Relaxed structures: SnS2

In SnS2, every Sn atom was replaced by Ti, Zr or Hf. Each began in the structure of SnS2, and the atoms and the lattice relaxed within its symmetry.

TiS2 (P63mc), relaxed in r2SCAN+D3(BJ) (VASP):
{"group": "P6_3mc", "cell": {"a": 3.404, "c": 11.576}, "sites": [["S", "2a", 0, 0, 0.4965], ["S", "2b", "1/3", "2/3", 0.7537], ["Ti", "2b", "1/3", "2/3", 0.3748]]}

ZrS2 (P63mc), relaxed in PBE+D3(BJ) (GPAW):
{"group": "P6_3mc", "cell": {"a": 3.634, "c": 11.544}, "sites": [["S", "2a", 0, 0, 0.0012], ["S", "2b", "1/3", "2/3", 0.7489], ["Zr", "2b", "1/3", "2/3", 0.3749]]}

HfS2 (P63mc), relaxed in r2SCAN+D3(BJ) (VASP) (doubtful):
{"group": "P6_3mc", "cell": {"a": 3.622, "c": 11.852}, "sites": [["Hf", "2b", "1/3", "2/3", 0.375], ["S", "2a", 0, 0, 0.4959], ["S", "2b", "1/3", "2/3", 0.7542]]}

TiS2 (P63mc), held on the lattice of SnS2, relaxed in r2SCAN+D3(BJ) (VASP):
{"group": "P6_3mc", "cell": {"a": 3.658, "c": 11.913}, "sites": [["S", "2a", 0, 0, 0.4847], ["S", "2b", "1/3", "2/3", 0.7654], ["Ti", "2b", "1/3", "2/3", 0.3749]]}
